Relaxed structures: Hf2TlC

The amount of S in Hf2TlC was varied, by putting it in place of one C atom in cells of 32 and 16 atoms. In each cell the atoms and the lattice relaxed.

Hf2TlC (P63/mmc), relaxed in OFR2 (VASP):
{"group": "P6_3/mmc", "cell": {"a": 3.314, "c": 14.654}, "sites": [["C", "2a", 0, 0, 0], ["Hf", "4f", "1/3", "2/3", 0.0822], ["Tl", "2d", "1/3", "2/3", 0.75]]}

Hf2TlC (P63/mmc), relaxed in LDA (SIESTA):
{"group": "P6_3/mmc", "cell": {"a": 3.277, "c": 14.553}, "sites": [["C", "2a", 0, 0, 0], ["Hf", "4f", "1/3", "2/3", 0.082], ["Tl", "2d", "1/3", "2/3", 0.75]]}

S substituting for C in Hf2TlC (P63/mmc), 12.5% S, relaxed in r2SCAN (VASP):
{"group": "P-3m1", "cell": {"a": 6.728, "c": 14.678}, "sites": [["C", "1b", 0, 0, 0.5], ["C", "3e", 0, 0.5, 0], ["C", "3f", 0, 0.5, 0.5], ["Hf", "2d", "1/3", "2/3", 0.5813], ["Hf", "2d", "1/3", "2/3", 0.9172], ["Hf", "6i", 0.1662, 0.3324, 0.4186], ["Hf", "6i", 0.1779, 0.3558, 0.086], ["S", "1a", 0, 0, 0], ["Tl", "2d", "1/3", "2/3", 0.2553], ["Tl", "6i", 0.1667, 0.3335, 0.7494]]}

S substituting for C in Hf2TlC (P63/mmc), 12.5% S, relaxed in PBEsol (GPAW):
{"group": "P-3m1", "cell": {"a": 6.693, "c": 14.612}, "sites": [["C", "1b", 0, 0, 0.5], ["C", "3e", 0, 0.5, 0], ["C", "3f", 0, 0.5, 0.5], ["Hf", "2d", "1/3", "2/3", 0.5818], ["Hf", "2d", "1/3", "2/3", 0.9167], ["Hf", "6i", 0.1663, 0.3325, 0.4181], ["Hf", "6i", 0.1775, 0.3551, 0.0866], ["S", "1a", 0, 0, 0], ["Tl", "2d", "1/3", "2/3", 0.2553], ["Tl", "6i", 0.1667, 0.3334, 0.7494]]}

S substituting for C in Hf2TlC (P63/mmc), 12.5% S, relaxed in OFR2 (VASP):
{"group": "P-3m1", "cell": {"a": 6.697, "c": 14.597}, "sites": [["C", "1b", 0, 0, 0.5], ["C", "3e", 0, 0.5, 0], ["C", "3f", 0, 0.5, 0.5], ["Hf", "2d", "1/3", "2/3", 0.5818], ["Hf", "2d", "1/3", "2/3", 0.9167], ["Hf", "6i", 0.1662, 0.3324, 0.4181], ["Hf", "6i", 0.1778, 0.3556, 0.0867], ["S", "1a", 0, 0, 0], ["Tl", "2d", "1/3", "2/3", 0.2554], ["Tl", "6i", 0.1667, 0.3333, 0.7494]]}

S substituting for C in Hf2TlC (P63/mmc), 12.5% S, relaxed in LDA (SIESTA):
{"group": "P-3m1", "cell": {"a": 6.621, "c": 14.509}, "sites": [["C", "1b", 0, 0, 0.5], ["C", "3e", 0, 0.5, 0], ["C", "3f", 0, 0.5, 0.5], ["Hf", "2d", "1/3", "2/3", 0.5815], ["Hf", "2d", "1/3", "2/3", 0.9169], ["Hf", "6i", 0.1662, 0.3324, 0.4184], ["Hf", "6i", 0.1776, 0.3552, 0.0865], ["S", "1a", 0, 0, 0], ["Tl", "2d", "1/3", "2/3", 0.2557], ["Tl", "6i", 0.1667, 0.3334, 0.7493]]}

S substituting for C in Hf2TlC (P63/mmc), 25% S, relaxed in r2SCAN (VASP):
16
Lattice="0 1.6696 -2.8919 0 1.6696 2.8919 30.2134 0 0" pbc="T T T"
Tl 4.093 1.67 -0.964
Hf 8.959 1.67 -0.964
Hf 13.905 1.67 -0.964
Tl 18.781 1.67 -0.964
Hf 23.659 1.67 -0.964
Hf 28.559 1.67 -0.964
S 0 0 0
C 7.757 0 0
C 15.107 0 0
C 22.456 0 0
Hf 1.655 1.67 0.964
Hf 6.554 1.67 0.964
Tl 11.433 1.67 0.964
Hf 16.308 1.67 0.964
Hf 21.255 1.67 0.964
Tl 26.12 1.67 0.964

S substituting for C in Hf2TlC (P63/mmc), 25% S, relaxed in PBEsol (GPAW):
16
Lattice="0 1.6711 -2.8943 0 1.6711 2.8943 29.6994 0 0" pbc="T T T"
Tl 3.942 1.671 -0.965
Hf 8.762 1.671 -0.965
Hf 13.651 1.671 -0.965
Tl 18.492 1.671 -0.965
Hf 23.336 1.671 -0.965
Hf 28.163 1.671 -0.965
S 0 0 0
C 7.563 0 0
C 14.85 0 0
C 22.136 0 0
Hf 1.537 1.671 0.965
Hf 6.363 1.671 0.965
Tl 11.207 1.671 0.965
Hf 16.049 1.671 0.965
Hf 20.937 1.671 0.965
Tl 25.757 1.671 0.965

S substituting for C in Hf2TlC (P63/mmc), 25% S, relaxed in OFR2 (VASP):
16
Lattice="0 1.6606 -2.8762 0 1.6606 2.8762 30.0866 0 0" pbc="T T T"
Tl 4.083 1.661 -0.959
Hf 8.936 1.661 -0.959
Hf 13.84 1.661 -0.959
Tl 18.698 1.661 -0.959
Hf 23.561 1.661 -0.959
Hf 28.424 1.661 -0.959
S 0 0 0
C 7.732 0 0
C 15.043 0 0
C 22.355 0 0
Hf 1.662 1.661 0.959
Hf 6.526 1.661 0.959
Tl 11.388 1.661 0.959
Hf 16.247 1.661 0.959
Hf 21.151 1.661 0.959
Tl 26.003 1.661 0.959

S substituting for C in Hf2TlC (P63/mmc), 25% S, relaxed in LDA (SIESTA):
16
Lattice="0 1.6546 -2.8659 0 1.6546 2.8659 29.4472 0 0" pbc="T T T"
Tl 3.907 1.655 -0.955
Hf 8.681 1.655 -0.955
Hf 13.538 1.655 -0.955
Tl 18.337 1.655 -0.955
Hf 23.137 1.655 -0.955
Hf 27.934 1.655 -0.955
S 0 0 0
C 7.496 0 0
C 14.724 0 0
C 21.951 0 0
Hf 1.514 1.655 0.955
Hf 6.31 1.655 0.955
Tl 11.11 1.655 0.955
Hf 15.909 1.655 0.955
Hf 20.766 1.655 0.955
Tl 25.54 1.655 0.955
